Relaxed structures: Cd4SeTe3

One point defect at a time was put into Cd4SeTe3: Se vacancy; Cd vacancy (site 4 of 4); Li interstitial. The perfect cell has 32 atoms. Its lattice was held, and the atoms relaxed.

Cd4SeTe3 (P3m1), relaxed in PBEsol (VASP):
{"group": "P3m1", "cell": {"a": 4.522, "c": 14.799}, "sites": [["Cd", "1a", 0, 0, 0.2388], ["Cd", "1a", 0, 0, 0.7539], ["Cd", "1c", "2/3", "1/3", 0.011], ["Cd", "1c", "2/3", "1/3", 0.4967], ["Se", "1c", "2/3", "1/3", 0.1896], ["Te", "1a", 0, 0, 0.4296], ["Te", "1a", 0, 0, 0.9437], ["Te", "1c", "2/3", "1/3", 0.6867]]}

A neutral Se vacancy in Cd4SeTe3 (P3m1), 32-atom cell, relaxed in PBEsol (VASP):
31
Lattice="9.044 0 0 -4.522 7.8324 0 0 0 14.7991" pbc="T T T"
Cd 4.672 2.564 0.004
Cd 2.297 6.678 0.004
Cd -2.22 6.549 0.128
Cd 0.418 2.85 1.044
Se 4.457 2.67 2.694
Se 2.281 6.438 2.694
Se -2.21 6.554 2.784
Cd 2.047 1.514 3.222
Cd 0.075 4.929 3.222
Cd 4.611 5.271 3.561
Cd 6.082 0.899 3.72
Te 2.19 1.292 6.135
Te -0.046 5.165 6.135
Te 6.714 1.264 6.394
Te 4.471 5.191 6.383
Cd 0.015 2.618 7.292
Cd -2.263 6.524 7.262
Cd 4.407 2.554 7.362
Cd 2.156 6.453 7.362
Te -0.004 2.607 10.108
Te -2.209 6.555 10.115
Te 4.535 2.577 10.196
Te 2.239 6.552 10.196
Cd 4.553 5.238 11.096
Cd 2.232 1.326 11.219
Cd 0.005 5.184 11.219
Cd 6.831 1.331 11.304
Te 4.56 5.242 13.916
Te 2.241 1.39 14.061
Te 7.159 1.521 14.133
Te 0.065 5.16 14.061

A neutral Cd vacancy (site 4 of 4) in Cd4SeTe3 (P3m1), 32-atom cell, relaxed in PBEsol (VASP):
{"group": "P3m1", "cell": {"a": 9.044, "c": 14.799}, "sites": [["Cd", "1b", "1/3", "2/3", 0.2397], ["Cd", "1c", "2/3", "1/3", 0.0058], ["Cd", "1c", "2/3", "1/3", 0.4991], ["Cd", "3d", 0.1671, 0.3342, 0.506], ["Cd", "3d", 0.1755, 0.351, 0.0086], ["Cd", "3d", 0.3211, 0.1606, 0.7492], ["Cd", "3d", 0.3337, 0.1668, 0.2389], ["Se", "1c", "2/3", "1/3", 0.1868], ["Se", "3d", 0.1671, 0.3341, 0.1881], ["Te", "1b", "1/3", "2/3", 0.4309], ["Te", "1b", "1/3", "2/3", 0.9211], ["Te", "1c", "2/3", "1/3", 0.6891], ["Te", "3d", 0.1816, 0.3631, 0.6937], ["Te", "3d", 0.3292, 0.1646, 0.9417], ["Te", "3d", 0.3309, 0.1655, 0.4317]]}

A neutral Li interstitial in Cd4SeTe3 (P3m1), 32-atom cell, relaxed in PBEsol (VASP):
{"group": "P3m1", "cell": {"a": 9.044, "c": 14.799}, "sites": [["Cd", "1a", 0, 0, 0.2357], ["Cd", "1a", 0, 0, 0.7592], ["Cd", "1b", "1/3", "2/3", 0.0038], ["Cd", "1b", "1/3", "2/3", 0.4969], ["Cd", "3d", 0.0103, 0.5052, 0.2322], ["Cd", "3d", 0.3283, 0.1642, 0.4999], ["Cd", "3d", 0.3347, 0.1673, 0.0141], ["Cd", "3d", 0.5003, 0.0007, 0.7542], ["Li", "1c", "2/3", "1/3", 0.3293], ["Se", "1b", "1/3", "2/3", 0.1832], ["Se", "3d", 0.3369, 0.1685, 0.1931], ["Te", "1a", 0, 0, 0.4284], ["Te", "1a", 0, 0, 0.9488], ["Te", "1b", "1/3", "2/3", 0.6863], ["Te", "3d", 0.3315, 0.1657, 0.6887], ["Te", "3d", 0.5014, 0.0029, 0.9437], ["Te", "3d", 0.5018, 0.0036, 0.4283]]}
